Computed properties of LaYCo2O6 (R32)

LaYCo2O6 was modelled from LaCoO3 (P-1) by replacing 50% of the La by Y in an ordered pattern.

Structure relaxed by LDA in the program VASP. Also run on that structure: r2SCAN (Quantum ESPRESSO) and all-electron PBE (FLEUR). Relaxed separately: the machine-learned potential CHGNet 0.3.0.

Computing times, on virtual CPUs of a shared server
Method | k-points | One run
LDA (VASP) | 7×7×7 | not given
PBE (FLEUR) | 7×7×7 | 16 min on 8 CPUs
r2SCAN (Quantum ESPRESSO) | 7×7×7 | not given
CHGNet 0.3.0 | n/a | under 1 s on 1 CPU
One run is the wall time to compute the 10-atom cell from scratch, at fixed geometry with those k-points, plus any analysis of its bands, orbitals and charges, which differs between methods.

A machine-learned potential finds that this structure, once disturbed, distorts and gains at least 23 meV per atom. The density of states is a broadened average over interpolated bands, and can be 20% or more from the value at the Fermi level itself. The properties listed below are for a state with no moment on Co.

Property | Method and value
Band gap (eV) | LDA gives 0.00, r2SCAN gives 0.44, PBE gives 0.14
Formation energy (eV/atom) | LDA gives −2.669
Volume per atom (Å³) | LDA gives 10.13, CHGNet 0.3.0 gives 11.37
Density of states within 0.4 eV of E_F (states/eV per atom) | LDA gives 0.55

It has no band gap in LDA, and the states at the Fermi level are mainly Co d.

At 0 K, local-orbital PBE in the program SIESTA finds it unstable, with imaginary vibration at the zone centre (down to 145i cm⁻¹).

The crystal is trigonal (R32). Its primitive cell in extended XYZ format, in Å:
10
Lattice="5.1505 -0.0513 -0.0424 2.4501 4.5307 -0.0421 2.4551 1.4466 4.2909" pbc="T T T"
O 6.148 2.465 3.176
O 3.962 3.369 1.031
O 6.482 3.628 0.739
O 3.519 2.328 3.555
O 2.514 1.289 1.322
O 7.541 4.699 2.797
Co 2.462 2.994 2.128
Co 7.471 5.946 4.223
Y 5.089 1.456 1.03
La 4.967 4.47 3.176